Relaxed structures: Ru4Ge3Si

Biaxial strain was applied to Ru4Ge3Si in the (11-20) plane. Positive strain is tensile. Indices refer to the conventional cell of the ordered crystal (R3). On the cubic axes of the simpler crystal in which Si and Ge aren't told apart, (11-20) is of the type {110}. The atoms and the rest of the lattice relaxed, so that the only stress is the imposed one.

Ru4Ge3Si (R3), -2% biaxial strain in the (11-20) plane, relaxed in PBE (GPAW):
8
Lattice="0.0434 -3.3442 3.495 -4.7557 -0.0028 -0.0008 0.0422 -3.3519 -3.5025" pbc="T T T"
Ru -2.918 -3.373 -2.678
Ge -1.873 -5.037 -1.156
Ge -4.281 -3.331 -0.614
Ru -1.773 -2.536 -0.012
Si -0.408 -0.57 0.004
Ru -0.505 -5.036 0.901
Ge -2.737 -4.434 1.753
Ru -4.186 -2.479 1.767

Ru4Ge3Si (R3), -1% biaxial strain in the (11-20) plane, relaxed in PBE (GPAW):
8
Lattice="0.0436 -3.3809 3.4702 -4.8042 -0.0028 -0.0005 0.0429 -3.3836 -3.4729" pbc="T T T"
Ru -2.952 -3.402 -2.649
Ge -1.901 -5.082 -1.142
Ge -4.336 -3.37 -0.608
Ru -1.781 -2.551 -0.006
Si -0.407 -0.575 0.002
Ru -0.514 -5.092 0.896
Ge -2.763 -4.482 1.743
Ru -4.218 -2.515 1.75

Ru4Ge3Si (R3), +1% biaxial strain in the (11-20) plane, relaxed in PBE (GPAW):
8
Lattice="0.0438 -3.4507 3.4225 -4.9013 -0.0029 0.0004 0.0444 -3.4503 -3.4221" pbc="T T T"
Ru -3.019 -3.46 -2.6
Ge -1.961 -5.172 -1.117
Ge -4.45 -3.453 -0.603
Ru -1.798 -2.582 0.006
Si -0.401 -0.585 -0.003
Ru -0.53 -5.204 0.881
Ge -2.812 -4.576 1.722
Ru -4.282 -2.584 1.717

Ru4Ge3Si (R3), +2% biaxial strain in the (11-20) plane, relaxed in PBE (GPAW):
8
Lattice="0.0439 -3.4846 3.3993 -4.9498 -0.0029 0.0009 0.0452 -3.4848 -3.3995" pbc="T T T"
Ru -3.052 -3.489 -2.578
Ge -1.993 -5.215 -1.105
Ge -4.508 -3.495 -0.602
Ru -1.806 -2.598 0.01
Si -0.397 -0.591 -0.007
Ru -0.537 -5.262 0.872
Ge -2.836 -4.621 1.713
Ru -4.313 -2.617 1.7

Ru4Ge3Si (R3), +2% biaxial strain in the (11-20) plane, other dimensions held, relaxed in PBE (GPAW):
8
Lattice="0.0445 -3.4847 3.4461 -4.9498 -0.0029 0 0.0445 -3.4847 -3.4461" pbc="T T T"
Ru -3.062 -3.493 -2.603
Ge -1.988 -5.222 -1.131
Ge -4.502 -3.488 -0.601
Ru -1.802 -2.589 0.006
Si -0.398 -0.584 -0.004
Ru -0.546 -5.259 0.87
Ge -2.834 -4.628 1.735
Ru -4.31 -2.627 1.729
